Sr5Zn2 (C2/c)

The starting structure is a calculated one from the Alexandria database (agm003288462).

Method
VASP relaxed the cell in r2SCAN, with PBE PAW potentials (Zn, Sr_sv), a 450 eV cutoff, Gaussian smearing of 0.1 eV. A copy was also relaxed with PBEsol (VASP) and the machine-learned potential PET-OMat-S.

Computing times, on virtual CPUs of a shared AMD EPYC server
Method | k-points | One run
r2SCAN (VASP) | 5×5×4 | not given
r2SCAN (GPAW) | 5×5×4 | 84 min on 8 CPUs
PBEsol (VASP) | 5×5×4 | not given
PET-OMat-S | n/a | under 1 s on 1 CPU
One run is the wall time to compute the 14-atom cell from scratch, at fixed geometry with those k-points, plus any analysis of its bands, orbitals and charges, which differs between methods.

The density of states is a broadened average over interpolated bands, and can be 20% or more from the value at the Fermi level itself.

Properties
Property | Method and value
Formation energy (eV/atom) | r2SCAN gives −0.092, PBEsol gives −0.066, PET-OMat-S gives −0.101
Volume per atom (Å³) | r2SCAN gives 41.89, PBEsol gives 39.49, PET-OMat-S gives 41.82
Bulk modulus (GPa) | PET-OMat-S gives 16
Density of states within 0.4 eV of E_F (states/eV per atom) | r2SCAN gives 1.12, PBEsol gives 1.21

It has no band gap in r2SCAN, and the states at the Fermi level are mainly Sr d and Zn p.

Stability
At 0 K, PET-OMat-S finds no imaginary vibration in a supercell of 28 atoms.

Structure
The crystal is monoclinic (C2/c). Its primitive cell in extended XYZ format, in Å:
14
Lattice="9.4215 -3.7845 0.0144 9.4215 3.7845 0.0144 -1.1182 0 8.2231" pbc="T T T"
Zn 10.861 -2.251 4.783
Zn 6.864 2.251 3.469
Zn 6.305 -2.251 7.581
Zn 11.42 2.251 0.671
Sr 9.142 -3.233 2.07
Sr 8.583 3.233 6.182
Sr 10.134 -0.768 7.589
Sr 7.591 0.768 0.662
Sr 7.032 -0.768 4.774
Sr 10.693 0.768 3.478
Sr 3.728 0.639 2.551
Sr 13.996 -0.639 5.701
Sr 14.556 0.639 1.589
Sr 3.169 -0.639 6.663